Relaxed structures: LuVO4

In LuVO4, one Lu atom in 8 was replaced by Sc or Cd. All runs used one cell of 48 atoms, in which the atoms and the lattice relaxed.

LuVO4 (I41/amd), relaxed in r2SCAN+D3(BJ)-ATM:
{"group": "I4_1/amd", "origin": 2, "cell": {"a": 7.0, "c": 6.205}, "sites": [["Lu", "4b", 0, 0.25, 0.375], ["O", "16h", 0, 0.0629, 0.6994], ["V", "4a", 0, 0.25, 0.875]]}

Sc substituting for Lu in LuVO4 (I41/amd), 1 in 8, relaxed in r2SCAN:
{"group": "I-42m", "cell": {"a": 9.882, "c": 12.405}, "sites": [["Lu", "2b", 0, 0, 0.5], ["Lu", "4d", 0, 0.5, 0.25], ["Lu", "8i", 0.2495, 0.2495, 0.8742], ["O", "8i", 0.093, 0.093, 0.8399], ["O", "8i", 0.0933, 0.0933, 0.3374], ["O", "8i", 0.1513, 0.1513, 0.0378], ["O", "8i", 0.1589, 0.1589, 0.5362], ["O", "16j", 0.0936, 0.4062, 0.9121], ["O", "16j", 0.1554, 0.3423, 0.212], ["Sc", "2a", 0, 0, 0], ["V", "4c", 0, 0.5, 0], ["V", "4e", 0, 0, 0.2485], ["V", "8i", 0.2469, 0.2469, 0.1238]]}

Sc substituting for Lu in LuVO4 (I41/amd), 1 in 8, relaxed in PBEsol:
{"group": "I-42m", "cell": {"a": 9.868, "c": 12.325}, "sites": [["Lu", "2b", 0, 0, 0.5], ["Lu", "4d", 0, 0.5, 0.25], ["Lu", "8i", 0.2496, 0.2496, 0.8742], ["O", "8i", 0.0932, 0.0932, 0.8407], ["O", "8i", 0.0936, 0.0936, 0.3376], ["O", "8i", 0.151, 0.151, 0.0376], ["O", "8i", 0.1586, 0.1586, 0.5357], ["O", "16j", 0.0938, 0.4059, 0.9117], ["O", "16j", 0.1552, 0.3427, 0.2124], ["Sc", "2a", 0, 0, 0], ["V", "4c", 0, 0.5, 0], ["V", "4e", 0, 0, 0.2483], ["V", "8i", 0.2469, 0.2469, 0.1238]]}

Sc substituting for Lu in LuVO4 (I41/amd), 1 in 8, relaxed in r2SCAN+D3(BJ)-ATM:
{"group": "I-42m", "cell": {"a": 9.86, "c": 12.385}, "sites": [["Lu", "2b", 0, 0, 0.5], ["Lu", "4d", 0, 0.5, 0.25], ["Lu", "8i", 0.2495, 0.2495, 0.8742], ["O", "8i", 0.0931, 0.0931, 0.84], ["O", "8i", 0.0935, 0.0935, 0.3375], ["O", "8i", 0.1512, 0.1512, 0.0377], ["O", "8i", 0.1588, 0.1588, 0.5362], ["O", "16j", 0.0937, 0.4061, 0.9121], ["O", "16j", 0.1553, 0.3425, 0.212], ["Sc", "2a", 0, 0, 0], ["V", "4c", 0, 0.5, 0], ["V", "4e", 0, 0, 0.2485], ["V", "8i", 0.2469, 0.2469, 0.1238]]}

Cd substituting for Lu in LuVO4 (I41/amd), 1 in 8, spin-polarized, relaxed in r2SCAN:
{"group": "I-42m", "cell": {"a": 9.934, "c": 12.475}, "sites": [["Cd", "2a", 0, 0, 0], ["Lu", "2b", 0, 0, 0.5], ["Lu", "4d", 0, 0.5, 0.25], ["Lu", "8i", 0.2499, 0.2499, 0.3751], ["O", "8i", 0.0936, 0.0936, 0.3409], ["O", "8i", 0.0974, 0.0974, 0.8274], ["O", "8i", 0.1563, 0.1563, 0.5391], ["O", "8i", 0.1586, 0.1586, 0.035], ["O", "16j", 0.0929, 0.4062, 0.4125], ["O", "16j", 0.1531, 0.341, 0.2124], ["V", "4c", 0, 0.5, 0], ["V", "4e", 0, 0, 0.253], ["V", "8i", 0.2491, 0.2491, 0.1247]]}

Cd substituting for Lu in LuVO4 (I41/amd), 1 in 8, spin-polarized, relaxed in PBEsol:
{"group": "I-42m", "cell": {"a": 9.919, "c": 12.397}, "sites": [["Cd", "2a", 0, 0, 0], ["Lu", "2b", 0, 0, 0.5], ["Lu", "4d", 0, 0.5, 0.25], ["Lu", "8i", 0.2498, 0.2498, 0.3749], ["O", "8i", 0.0938, 0.0938, 0.3415], ["O", "8i", 0.0981, 0.0981, 0.8269], ["O", "8i", 0.1562, 0.1562, 0.5387], ["O", "8i", 0.1581, 0.1581, 0.034], ["O", "16j", 0.0931, 0.4059, 0.4121], ["O", "16j", 0.1525, 0.3408, 0.2125], ["V", "4c", 0, 0.5, 0], ["V", "4e", 0, 0, 0.2531], ["V", "8i", 0.2488, 0.2488, 0.1245]]}

Cd substituting for Lu in LuVO4 (I41/amd), 1 in 8, spin-polarized, relaxed in r2SCAN+D3(BJ)-ATM:
{"group": "I-42m", "cell": {"a": 9.911, "c": 12.453}, "sites": [["Cd", "2a", 0, 0, 0], ["Lu", "2b", 0, 0, 0.5], ["Lu", "4d", 0, 0.5, 0.25], ["Lu", "8i", 0.2499, 0.2499, 0.3751], ["O", "8i", 0.0937, 0.0937, 0.3409], ["O", "8i", 0.0975, 0.0975, 0.8275], ["O", "8i", 0.1562, 0.1562, 0.539], ["O", "8i", 0.1583, 0.1583, 0.0349], ["O", "16j", 0.093, 0.4061, 0.4124], ["O", "16j", 0.1529, 0.3409, 0.2124], ["V", "4c", 0, 0.5, 0], ["V", "4e", 0, 0, 0.2529], ["V", "8i", 0.2489, 0.2489, 0.1247]]}
